Computed properties of CaLaNi4Ge2 (P-6m2)

The starting structure is a calculated one from the Open Quantum Materials Database.

Structure relaxed by r2SCAN in a DFT program. Also run on that structure: the hybrid HSE06. Relaxed separately: PBEsol and the machine-learned potential PET-OMat-S.

Computing times, on virtual CPUs of a shared Intel Xeon server
Method | k-points | One run
r2SCAN | 11×11×4 | 2 min on 4 CPUs
PBEsol | 11×11×4 | 72 s on 4 CPUs
r2SCAN+rVV10 | 11×11×4 | 2.9 min on 1 CPU
HSE06 | 10×10×4 | 3.1 min on 8 CPUs
HSEsol | 10×10×4 | 2.8 min on 8 CPUs
PET-OMat-S | n/a | under 1 s on 1 CPU
One run is the wall time to compute the 8-atom cell from scratch, at fixed geometry with those k-points, plus any analysis of its bands, orbitals and charges, which differs between methods.

The properties listed below are for a state with no moment on Ni. HSE06 tends to make a metal's bands too wide and its moments too large, so a GGA is often nearer to measurement. The density of states is a broadened average over interpolated bands, and can be 20% or more from the value at the Fermi level itself.

Property | Method and value
Formation energy (eV/atom) | r2SCAN gives −0.502, PBEsol gives −0.521, PET-OMat-S gives −0.500
Volume per atom (Å³) | r2SCAN gives 17.72, PBEsol gives 17.32, PET-OMat-S gives 17.96
Bulk modulus (GPa) | PBEsol gives 90, PET-OMat-S gives 81
Density of states at E_F (states/eV per atom) | r2SCAN gives 0.59, HSE06 gives 0.47, PBEsol gives 0.63
Shear modulus (GPa) | PBEsol gives 40, PET-OMat-S gives 34
Debye temperature from elasticity (K) | PBEsol gives 316, PET-OMat-S gives 291
Highest phonon at Γ (cm⁻¹) | PBEsol gives 273, PET-OMat-S gives 256

It has no band gap in r2SCAN. It has none in HSE06 or HSEsol either.

At 0 K, PBEsol finds no imaginary vibration at the zone centre.

Hexagonal, P-6m2 (No. 187), with a = 4.085 Å, c = 9.813 Å
Ca 1e (2/3, 1/3, 0)
Ni 2i (2/3, 1/3, 0.290), 2g (0, 0, 0.208)
Ge 2h (1/3, 2/3, 0.244)
La 1b (0, 0, 1/2)